Orthorhombic Sc2Mn4Al3C3 from first principles

The starting structure is that of Sc2Mo4Al3C3 (Cmcm), with Mo replaced by Mn.

VASP relaxed the atoms and the lattice in PBE, with PBE PAW potentials (C, Al, Sc_sv, Mn_pv), a 520 eV cutoff, Gaussian smearing of 0.1 eV and 6×6×2 k-points along the computed cell's own vectors. The spins are collinear and spin–orbit coupling is left out, so no moment has an orbital part. An atom's moment is the part within a sphere round it, so the atoms' moments needn't add up to the cell's. In a test, a search of spin orders like the one below ended with antiparallel spins for three in four known antiferromagnets, and with parallel ones for seven in eight ferromagnets.

Computing times, on virtual CPUs of a shared Intel Xeon server
Method | k-points | Work | Runs | Total CPU time
PBE (VASP) | 6×6×2 | 1 cell of 24 atoms, relaxed | 4 | 5.5 h
A total includes any relaxation, mostly from another method's geometry, and further runs for band edges, spin states, other properties or references, whose cells and meshes can differ.

The PBE formation energy is against the pure elements, each relaxed by the same method, and has no fitted corrections. In a test on known compounds, such values lay typically 0.05 eV per atom from measured enthalpies, and over 0.18 in one case of ten. It doesn't show whether the crystal is stable against other compounds.

Net spin moment of the 24-atom cell: PBE gives 0.00 μB
Formation energy: PBE gives −0.422 eV/atom
Volume: PBE gives 12.09 Å³ per atom

In PBE the state given has no atom with a moment of 0.1 μB or more, and no gap or one of under 0.1 eV. Its spins started with sizes of 4 μB on Mn. The crystal was first relaxed from a start with parallel spins, and two other patterns of signs were then tried at that geometry. The first state is the one given. The nearest other had antiparallel spins that cancel, and lay within 1 meV per atom of Mn of it, above or below. So small a difference leaves the true order open. The relaxation kept the symmetry of the atoms and their starting spins. Any distortions of under 0.02 Å were then averaged out.

The crystal is orthorhombic (Cmcm). Its 24-atom cell in JSON:
{"lattice_angstrom": [[4.5026, -2.5741, 0.0], [4.5026, 2.5741, 0.0], [0.0, 0.0, 12.5187]], "species": ["C", "C", "C", "C", "C", "C", "Al", "Al", "Al", "Al", "Al", "Al", "Sc", "Sc", "Sc", "Sc", "Mn", "Mn", "Mn", "Mn", "Mn", "Mn", "Mn", "Mn"], "fractional": [[0.8229, 0.8229, 0.0], [0.1771, 0.1771, 0.5], [0.1771, 0.1771, 0.0], [0.8229, 0.8229, 0.5], [0.5, 0.5, 0.0], [0.5, 0.5, 0.5], [0.3235, 0.6765, 0.25], [0.6765, 0.3235, 0.75], [0.3339, 0.1717, 0.25], [0.1717, 0.3339, 0.75], [0.8283, 0.6661, 0.25], [0.6661, 0.8283, 0.75], [0.8383, 0.1617, 0.1151], [0.1617, 0.8383, 0.8849], [0.8383, 0.1617, 0.3849], [0.1617, 0.8383, 0.6151], [0.8356, 0.4874, 0.572], [0.4874, 0.8356, 0.428], [0.5126, 0.1644, 0.928], [0.1644, 0.5126, 0.072], [0.1644, 0.5126, 0.428], [0.5126, 0.1644, 0.572], [0.4874, 0.8356, 0.072], [0.8356, 0.4874, 0.928]]}

Spin moments in μB, in the same order of atoms:
PBE: 0.00 0.00 0.00 0.00 0.00 0.00 0.00 0.00 0.00 0.00 0.00 0.00 0.00 0.00 0.00 0.00 0.00 0.00 0.00 0.00 0.00 0.00 0.00 0.00